Relaxed structures: Cr3Co5

In Cr3Co5, a fraction x of the Cr atoms was replaced by Mo. Every composition used one cell of 8 atoms with 3 of these sites, and the atoms and the lattice relaxed.

Cr3Co5 (Cmmm), spin-polarized, relaxed in PBEsol:
{"group": "Cmmm", "cell": {"a": 6.88, "b": 6.96, "c": 3.443}, "sites": [["Co", "2b", 0, 0.5, 0], ["Co", "4e", 0.25, 0.25, 0], ["Co", "4j", 0, 0.251, 0.5], ["Cr", "2a", 0, 0, 0], ["Cr", "4h", 0.2485, 0.5, 0.5]]}

Cr2MoCo5 (Cmmm), relaxed in PBEsol:
{"group": "Cmmm", "cell": {"a": 7.049, "b": 7.111, "c": 3.469}, "sites": [["Co", "2b", 0, 0.5, 0], ["Co", "4e", 0.25, 0.25, 0], ["Co", "4j", 0, 0.2604, 0.5], ["Cr", "4h", 0.2341, 0.5, 0.5], ["Mo", "2a", 0, 0, 0]]}

Cr2MoCo5 (Cmmm), relaxed in HSE06:
{"group": "Cmmm", "cell": {"a": 7.013, "b": 7.131, "c": 3.452}, "sites": [["Co", "2b", 0, 0.5, 0], ["Co", "4e", 0.25, 0.25, 0], ["Co", "4j", 0, 0.2594, 0.5], ["Cr", "4h", 0.2332, 0.5, 0.5], ["Mo", "2a", 0, 0, 0]]}

CrMo2Co5 (Cmmm), spin-polarized, relaxed in r2SCAN (doubtful):
{"group": "Cmmm", "cell": {"a": 7.178, "b": 7.197, "c": 3.698}, "sites": [["Co", "2b", 0, 0.5, 0], ["Co", "4e", 0.25, 0.25, 0], ["Co", "4h", 0.2498, 0, 0.5], ["Cr", "2a", 0, 0, 0], ["Mo", "4j", 0, 0.2493, 0.5]]}

CrMo2Co5 (Cmmm), spin-polarized, relaxed in PBEsol:
{"group": "Cmmm", "cell": {"a": 7.112, "b": 7.159, "c": 3.556}, "sites": [["Co", "2b", 0, 0.5, 0], ["Co", "4e", 0.25, 0.25, 0], ["Co", "4j", 0, 0.2487, 0.5], ["Cr", "2a", 0, 0, 0], ["Mo", "4h", 0.2482, 0.5, 0.5]]}

Mo3Co5 (Cmmm), relaxed in PBEsol:
{"group": "Cmmm", "cell": {"a": 7.243, "b": 7.295, "c": 3.593}, "sites": [["Co", "2b", 0, 0.5, 0], ["Co", "4e", 0.25, 0.25, 0], ["Co", "4h", 0.2463, 0.5, 0.5], ["Mo", "2a", 0, 0, 0], ["Mo", "4j", 0, 0.2645, 0.5]]}

Mo3Co5 (Cmmm), relaxed in HSE06:
{"group": "Cmmm", "cell": {"a": 7.272, "b": 7.28, "c": 3.567}, "sites": [["Co", "2b", 0, 0.5, 0], ["Co", "4e", 0.25, 0.25, 0], ["Co", "4h", 0.2454, 0.5, 0.5], ["Mo", "2a", 0, 0, 0], ["Mo", "4j", 0, 0.2636, 0.5]]}
